Ba2Sr2In3GaAl4 (I4mm)

This crystal was built from BaSrGa2Al2 (P4mm) by replacing 75% of the Ga by In in an ordered pattern.

Method
r2SCAN: meta-GGA DFT, gave the structure
HSE06: hybrid DFT, relaxed for itself
PBEsol: plane-wave DFT, relaxed for itself

Computing times, on virtual CPUs of a shared AMD EPYC server
Method | k-points | One run
r2SCAN | 6×6×6 | 2.1 min on 1 CPU
PBEsol | 6×6×6 | 77 s on 1 CPU
r2SCAN+D3(BJ)+SOC | 6×6×6 | 3.3 min on 4 CPUs
HSE06 | 6×6×6 | 94 s on 12 CPUs
One run is the wall time to compute the 12-atom cell from scratch, at fixed geometry with those k-points, plus any analysis of its bands, orbitals and charges, which differs between methods.

HSE06 tends to make a metal's bands too wide and its moments too large, so a GGA is often nearer to measurement. The density of states is a broadened average over interpolated bands, and can be 20% or more from the value at the Fermi level itself.

Structure
The crystal is tetragonal (I4mm). Its primitive cell in POSCAR format:
Ba2Sr2In3GaAl4
1.0
-4.6737 4.6737 0
-4.6737 -4.6737 0
4.6737 0 8.0249
Al In Ga Sr Ba
4 3 1 2 2
Direct
0.0694 0.0694 0.6674
0.598 0.598 0.6674
0.598 0.0694 0.6674
0.0694 0.598 0.6674
0.2357 0.2357 0.4715
0.4392 0.9392 0.8785
0.9392 0.4392 0.8785
0.7321 0.7321 0.4642
0.1807 0.6807 0.3614
0.6807 0.1807 0.3614
0.0039 0.0039 0.0077
0.4967 0.4967 0.9933

Properties
Formation energy (eV/atom): r2SCAN gives −0.422, HSE06 gives −0.388, PBEsol gives −0.363
Volume per atom (Å³): r2SCAN gives 29.22, HSE06 gives 29.31, PBEsol gives 28.25
Bulk modulus (GPa): PBEsol gives 33
Density of states within 0.4 eV of E_F (states/eV per atom): r2SCAN gives 0.28, HSE06 gives 0.23, PBEsol gives 0.36
Shear modulus (GPa): PBEsol gives 19
Debye temperature from elasticity (K): PBEsol gives 219

It has no band gap in r2SCAN. It has none in HSE06 either.

Stability
At 0 K, r2SCAN finds no imaginary vibration at the zone centre. Its r2SCAN energy of mixing from BaSrGa2Al2 and BaSrIn2Al2 in the P4mm structure is +8 meV/atom.